Crystal record: CsNiSnF7 (Cmcm)

The starting structure is that of RbMnZrF7 (Cmcm), with Mn replaced by Ni, Rb replaced by Cs, and Zr replaced by Sn.

VASP relaxed the atoms and the lattice in PBE+U, with PBE PAW potentials (F, Ni_pv, Sn_d, Cs_sv), a 520 eV cutoff, Gaussian smearing of 0.05 eV, U = 6.2 eV on Ni d and 4×4×3 k-points along the computed cell's own vectors. r2SCAN was run once at that geometry, with no U, from the same starting spins. The spins are collinear and spin–orbit coupling is left out, so no moment has an orbital part. An atom's moment is the part within a sphere round it, so the atoms' moments needn't add up to the cell's. In a test, such moments on V to Ni lay typically 0.2 to 0.4 μB from measured ordered moments. In a test, a search of spin orders like the one below ended with antiparallel spins for three in four known antiferromagnets, and with parallel ones for seven in eight ferromagnets.

Computing times, on virtual CPUs of a shared Intel Xeon server
Method | k-points | Work | Runs | Total CPU time
PBE+U (VASP) | 4×4×3 | 1 cell of 20 atoms, relaxed | 3 | 94 min
r2SCAN (VASP) | 4×4×3 | 1 cell of 20 atoms, fixed geometry | 1 | 71 min
A total includes any relaxation, mostly from another method's geometry, and further runs for band edges, spin states, other properties or references, whose cells and meshes can differ.

A machine-learned potential finds that the relaxed structure, once disturbed, distorts and gains about 19 meV per atom or more. The PBE+U formation energy is against the pure elements, each relaxed by the same method but with no U on Ni. It includes the fitted corrections of Wang et al. (2021) that the Materials Project uses: −0.462 eV for each F and −2.541 eV for each Ni. In a test on known compounds, such values lay typically 0.05 eV per atom from measured enthalpies, and over 0.18 in one case of ten. It doesn't show whether the crystal is stable against other compounds.

The crystal is orthorhombic (Cmcm). Its 20-atom cell in POSCAR format:
CsNiSnF7
1.0
3.244 -5.856 0
3.244 5.856 0
0 0 8.1789
F Ni Sn Cs
14 2 2 2
Direct
0.8412 0.5594 0.75
0.1588 0.4406 0.25
0.1471 0.4743 0.75
0.8115 0.1885 0.4987
0.4406 0.1588 0.75
0.8115 0.1885 0.0013
0.1885 0.8115 0.9987
0.8529 0.5257 0.25
0.5594 0.8412 0.25
0.9975 0.0025 0.25
0.0025 0.9975 0.75
0.1885 0.8115 0.5013
0.5257 0.8529 0.75
0.4743 0.1471 0.25
0.1717 0.8283 0.25
0.8283 0.1717 0.75
0.8147 0.1853 0.25
0.1853 0.8147 0.75
0.5 0.5 0.5
0.5 0.5 0

Spin moments in μB, in the same order of atoms:
PBE+U: 0.01 0.01 0.02 0.01 0.01 0.01 0.01 0.02 0.01 0.02 0.02 0.01 0.02 0.02 1.86 1.86 0.01 0.01 0.00 0.00
r2SCAN: 0.01 0.01 0.04 0.02 0.01 0.02 0.02 0.04 0.01 0.03 0.03 0.02 0.04 0.04 1.79 1.79 0.02 0.02 0.00 0.00

Property | Method and value
Net spin moment of the 20-atom cell | PBE+U gives 4.00 μB, r2SCAN gives 4.01 μB
Formation energy | PBE+U gives −2.718 eV/atom
Volume | PBE+U gives 15.54 Å³ per atom

In PBE+U the state given has parallel spins, and a gap at the computed k-points. Its spins started with sizes of 3 μB on Ni. The crystal was first relaxed from a start with parallel spins, and one other pattern of signs was then tried at that geometry. The first state is the one given. The other had antiparallel spins that cancel, and lay within 1 meV per atom of Ni of it, above or below. So small a difference leaves the true order open. The relaxation kept the symmetry of the atoms and their starting spins. Any distortions of under 0.02 Å were then averaged out.